Relaxed structures: CuInS2

In CuInS2, one In atom in 8 was replaced by Mo, W or Au. All runs used one cell of 32 atoms, in which the atoms and the lattice relaxed.

Mo substituting for In in CuInS2 (P-4m2), 1 in 8, spin-polarized, relaxed in r2SCAN:
{"group": "I-42m", "cell": {"a": 11.114, "c": 10.853}, "sites": [["Cu", "16j", 0.0027, 0.2474, 0.7533], ["In", "2b", 0, 0, 0.5], ["In", "4c", 0, 0.5, 0], ["In", "8i", 0.2493, 0.2493, 0.9979], ["Mo", "2a", 0, 0, 0], ["S", "8i", 0.1172, 0.1172, 0.8689], ["S", "8i", 0.1244, 0.1244, 0.3596], ["S", "16j", 0.125, 0.3741, 0.6406]]}

Mo substituting for In in CuInS2 (P-4m2), 1 in 8, spin-polarized, relaxed in PBEsol:
{"group": "I-42m", "cell": {"a": 11.03, "c": 10.773}, "sites": [["Cu", "16j", 0.0029, 0.2475, 0.7531], ["In", "2b", 0, 0, 0.5], ["In", "4c", 0, 0.5, 0], ["In", "8i", 0.2493, 0.2493, 0.9975], ["Mo", "2a", 0, 0, 0], ["S", "8i", 0.116, 0.116, 0.8679], ["S", "8i", 0.1242, 0.1242, 0.3573], ["S", "16j", 0.1253, 0.3741, 0.6428]]}

W substituting for In in CuInS2 (P-4m2), 1 in 8, spin-polarized, relaxed in r2SCAN:
{"group": "I-42m", "cell": {"a": 11.126, "c": 10.846}, "sites": [["Cu", "16j", 0.0023, 0.2478, 0.753], ["In", "2b", 0, 0, 0.5], ["In", "4c", 0, 0.5, 0], ["In", "8i", 0.2496, 0.2496, 0.9978], ["S", "8i", 0.1162, 0.1162, 0.8695], ["S", "8i", 0.1241, 0.1241, 0.3594], ["S", "16j", 0.1249, 0.374, 0.6407], ["W", "2a", 0, 0, 0]]}

W substituting for In in CuInS2 (P-4m2), 1 in 8, spin-polarized, relaxed in PBEsol:
{"group": "I-42m", "cell": {"a": 11.043, "c": 10.768}, "sites": [["Cu", "16j", 0.0024, 0.2478, 0.7531], ["In", "2b", 0, 0, 0.5], ["In", "4c", 0, 0.5, 0], ["In", "8i", 0.2499, 0.2499, 0.9976], ["S", "8i", 0.1154, 0.1154, 0.8685], ["S", "8i", 0.1238, 0.1238, 0.357], ["S", "16j", 0.1252, 0.374, 0.643], ["W", "2a", 0, 0, 0]]}

Au substituting for In in CuInS2 (P-4m2), 1 in 8, spin-polarized, relaxed in r2SCAN:
{"group": "I-42m", "cell": {"a": 11.063, "c": 11.008}, "sites": [["Au", "2a", 0, 0, 0], ["Cu", "16j", 0.0036, 0.2482, 0.7496], ["In", "2b", 0, 0, 0.5], ["In", "4c", 0, 0.5, 0], ["In", "8i", 0.2448, 0.2448, 0.9967], ["S", "8i", 0.1224, 0.1224, 0.8583], ["S", "8i", 0.1259, 0.1259, 0.3624], ["S", "16j", 0.124, 0.3733, 0.1387]]}

Au substituting for In in CuInS2 (P-4m2), 1 in 8, spin-polarized, relaxed in PBEsol (doubtful):
{"group": "I-42m", "cell": {"a": 10.962, "c": 10.95}, "sites": [["Au", "2a", 0, 0, 0], ["Cu", "16j", 0.0032, 0.2483, 0.7488], ["In", "2b", 0, 0, 0.5], ["In", "4c", 0, 0.5, 0], ["In", "8i", 0.2443, 0.2443, 0.9967], ["S", "8i", 0.1209, 0.1209, 0.8574], ["S", "8i", 0.1262, 0.1262, 0.3605], ["S", "16j", 0.1239, 0.373, 0.1409]]}
